Crystal record: SnGe3C6 (R3m)

SnGe3C6 was derived from SnGe3Si6 (R3m; itself made from Si by substitution) by replacing Si by C.

Method
We optimised the atoms and lattice with plane-wave r2SCAN in our DFT code, keeping the symmetry. For comparison we relaxed it with PBEsol (our DFT code).

Computing times, on virtual CPUs of a shared AMD EPYC server
Method | k-points | One run
r2SCAN (our DFT code) | 11×11×11 | 3 min on 1 CPU
r2SCAN (VASP) | 11×11×11 | not given
PBEsol (our DFT code) | 11×11×11 | 1.8 min on 1 CPU
rSCAN (VASP) | 11×11×11 | not given
HSE06 (our DFT code) | 6×6×6 | 79 s on 4 CPUs
HISS (our DFT code) | 6×6×6 | 63 s on 4 CPUs
One run is the wall time to compute the 10-atom cell from scratch, at fixed geometry with those k-points, plus any analysis of its bands, orbitals and charges, which differs between methods.

An atom moved by 1.3 Å as the cell relaxed, so its bonds may not be those that it was built with. The cell's proportions changed by 32% as it relaxed. A machine-learned potential finds that this structure, once disturbed, distorts and gains at least 17 meV per atom. The formation energy's elemental references include diamond-cubic C. The density of states is a broadened average over interpolated bands, and can be 20% or more from the value at the Fermi level itself.

Structure
The crystal is trigonal (R3m). Its primitive cell in POSCAR format:
SnGe3C6
1.0
1.4731 2.5515 0
-1.4731 2.5515 0
0 -1.701 15.889
C Ge Sn
6 3 1
Direct
0.9189 0.9189 0.7567
0.5435 0.5435 0.6305
0.8884 0.8884 0.6653
0.1524 0.1524 0.4571
0.7762 0.7762 0.3287
0.1206 0.1206 0.3617
0.5022 0.5022 0.5066
0.3359 0.3359 0.0076
0.7335 0.7335 0.2006
0.2784 0.2784 0.8352

Properties
Property | r2SCAN | PBEsol
Formation energy (eV/atom) | 1.051 | 0.987
Volume per atom (Å³) | 11.94 | 11.57
Density of states at E_F (states/eV per atom) | 0.16 | 0.18

It has no band gap in r2SCAN, and the states at the Fermi level are mainly C p and Ge p. The tight-binding model GFN1-xTB has no result, as it relaxes the crystal to another structure.

Stability
In r2SCAN it is unstable against its elements.